Relaxed structures: MgSnSTe

Films of MgSnSTe with (11-20) faces were cut to different thicknesses. Each has the bulk's composition, and bare surfaces. Indices refer to the conventional cell of the ordered crystal (R3m). The in-plane lattice was held at the bulk's, and all atoms relaxed.

The (11-20) surface of MgSnSTe (R3m), 6.1 Å film, relaxed in LDA:
12
Lattice="7.1284 -0.0025 0 -2.3101 6.6418 0 0 0 17.0586" pbc="T T F"
Te 0.222 1.701 6.009
Sn 4.746 0.434 6.179
S 3.665 4.909 6.825
Mg 5.827 3.736 6.98
Mg 7.018 0.148 8.529
S 4.738 1.853 8.529
Sn 2.288 3.402 8.529
Te 0.129 5.56 8.529
Mg 5.827 3.736 10.079
S 3.665 4.909 10.234
Sn 4.746 0.434 10.88
Te 0.222 1.701 11.05

The (11-20) surface of MgSnSTe (R3m), 10.1 Å film, relaxed in LDA:
20
Lattice="7.1284 -0.0025 0 -2.3101 6.6418 0 0 0 21.1172" pbc="T T F"
Te 0.9 2.191 5.953
Sn 4.008 0.1 6.307
Mg 5.839 3.649 6.843
S 3.865 5.243 6.825
Mg -0.028 0.56 8.046
S 4.793 1.844 8.105
Sn 2.388 3.449 8.252
Te 0.127 5.508 8.459
Te 0.588 1.81 10.559
Mg 5.158 2.746 10.559
S 3.779 4.75 10.559
Sn 1.946 6.458 10.559
Te 0.127 5.508 12.658
Sn 2.388 3.449 12.865
S 4.793 1.844 13.012
Mg -0.028 0.56 13.071
Mg 5.839 3.649 14.275
S 3.865 5.243 14.292
Sn 4.008 0.1 14.81
Te 0.9 2.191 15.165

The (11-20) surface of MgSnSTe (R3m), 14.2 Å film, relaxed in LDA:
28
Lattice="7.1284 -0.0025 0 -2.3101 6.6418 0 0 0 25.1758" pbc="T T F"
Te 1.05 2.276 5.821
Sn 1.54 6.277 6.04
S 3.824 5.04 6.677
Mg 5.834 3.514 6.76
Mg -0.074 0.463 7.631
S 4.688 1.512 7.557
Sn 2.383 3.305 8.193
Te 0.052 5.366 8.432
Te 0.259 1.665 10.19
Sn 4.451 0.533 10.299
S 3.658 5.021 10.837
Mg -1.211 3.924 10.893
Mg 6.979 0.045 12.588
S 4.881 2.219 12.588
Sn 2.459 3.442 12.588
Te 0.192 5.686 12.588
Mg -1.211 3.924 14.283
S 3.658 5.021 14.338
Sn 4.451 0.533 14.877
Te 0.259 1.665 14.986
Te 0.052 5.366 16.744
Sn 2.383 3.305 16.982
Mg -0.074 0.463 17.544
S 4.688 1.512 17.619
Mg 5.834 3.514 18.416
S 3.824 5.04 18.499
Sn 1.54 6.277 19.136
Te 1.05 2.276 19.355

The (11-20) surface of MgSnSTe (R3m), 18.3 Å film, relaxed in LDA:
36
Lattice="7.1284 -0.0025 0 -2.3101 6.6418 0 0 0 29.2343" pbc="T T F"
Te 0.997 2.173 6.015
Sn 1.685 6.598 6.307
S 3.89 5.189 6.714
Mg 5.793 3.497 6.819
Mg -0.027 0.459 8.022
S 4.811 1.645 8.095
Sn 2.428 3.451 8.245
Te 0.028 5.306 8.47
Te 0.899 1.757 10.471
Sn 3.764 0.296 10.564
S 3.765 5.164 10.714
Mg 5.783 3.6 10.789
Sn 2.507 3.567 12.502
Mg 6.841 0.089 12.594
S 4.951 1.975 12.587
Te 0.01 5.264 12.601
Sn 3.669 0.401 14.617
Te 0.972 1.764 14.617
Mg 5.709 3.467 14.617
S 3.81 5.167 14.617
Mg 6.841 0.089 16.64
S 4.951 1.975 16.647
Te 0.01 5.264 16.633
Sn 2.507 3.567 16.732
Mg 5.783 3.6 18.445
S 3.765 5.164 18.521
Sn 3.764 0.296 18.67
Te 0.899 1.757 18.763
Te 0.028 5.306 20.764
Sn 2.428 3.451 20.99
S 4.811 1.645 21.139
Mg -0.027 0.459 21.212
Mg 5.793 3.497 22.415
S 3.89 5.189 22.52
Sn 1.685 6.598 22.927
Te 0.997 2.173 23.219
